Relaxed structures: Ir

In pure Ir, a fraction x of the Ir atoms was replaced by Ag. Every composition used one cell of 4 atoms, and the atoms and the lattice relaxed.

AgIr3 (Pm-3m), relaxed in PBE (VASP):
{"group": "Pm-3m", "cell": {"a": 3.93}, "sites": [["Ag", "1a", 0, 0, 0], ["Ir", "3c", 0, 0.5, 0.5]]}

AgIr (P4/mmm), spin-polarized, relaxed in PBE (VASP):
{"group": "P4/mmm", "cell": {"a": 2.701, "c": 4.417}, "sites": [["Ag", "1a", 0, 0, 0], ["Ir", "1d", 0.5, 0.5, 0.5]]}

Ag3Ir (Pm-3m), relaxed in PBE (VASP):
{"group": "Pm-3m", "cell": {"a": 4.062}, "sites": [["Ag", "3d", 0, 0, 0.5], ["Ir", "1b", 0.5, 0.5, 0.5]]}
